SrLa2TiO6 (C2/m)

SrLa2TiO6 was derived from MgLa2TiO6 (C2/m) by replacing Mg by Sr.

Method
Our DFT code relaxed the cell in HSE06, with our DFT code's soft PAW datasets, plane waves to 420 eV, Gaussian smearing of 0.02 eV. A copy was also relaxed with r2SCAN (our DFT code) and the machine-learned potential MACE-MPA-0+D3(BJ).

Computing times, on virtual CPUs of a shared AMD EPYC server
Method | k-points | One run
HSE06 (our DFT code) | 5×5×5 | 87 s on 2 CPUs
HSE06 (VASP) | 3×3×3 | not given
r2SCAN (our DFT code) | 5×5×5 | 45 s on 1 CPU
r2SCAN+D3(BJ)-ATM (our DFT code) | 5×5×5 | 30 s on 1 CPU
B3PW91 (VASP) | 3×3×3 | not given
HSE06+BSE (VASP) | 5×5×5 | not given
MACE-MPA-0+D3(BJ) | n/a | under 1 s on 1 CPU
One run is the wall time to compute the 10-atom cell from scratch, at fixed geometry with those k-points, plus any analysis of its bands, orbitals and charges, which differs between methods. Semilocal runs correct the energies, forces and stresses of HSE06 (VASP) for a coarse k-mesh, and a single run's time leaves them out. The time of a method with +BSE in its name includes its semilocal bands and screening, but not the run whose gap it borrows.

A machine-learned potential finds that this structure, once disturbed, distorts and gains at least 34 meV per atom.

Structure
The crystal is monoclinic (C2/m). Its primitive cell in POSCAR format:
SrLa2TiO6
1.0
5.0148 -2.8987 0.1484
5.0148 2.8987 0.1484
-3.2177 0 4.8765
O Sr Ti La
6 1 1 2
Direct
0.2887 0.2887 0.1547
0.7113 0.7113 0.8453
0.8124 0.3455 0.3596
0.1876 0.6545 0.6404
0.6545 0.1876 0.6404
0.3455 0.8124 0.3596
0 0 0
0.5 0.5 0.5
0.2453 0.2453 0.7169
0.7547 0.7547 0.2831

Properties
Property | HSE06 | r2SCAN | MACE-MPA-0+D3(BJ)
Band gap (eV) | 4.67 | 3.40 | n/a
Formation energy (eV/atom) | −3.291 | −3.458 | −3.425
Volume per atom (Å³) | 14.45 | 14.53 | 14.50
Harmonic-mean electron mass (m_e) | n/a | 1.530 | n/a
Harmonic-mean hole mass (m_e) | n/a | 1.65 | n/a
Highest TO phonon at Γ (cm⁻¹) | n/a | n/a | 667

In HSE06 the gap is indirect; the conduction edge is mainly Ti d.

Stability
At 0 K, PBEsol in our DFT code finds it unstable against strain.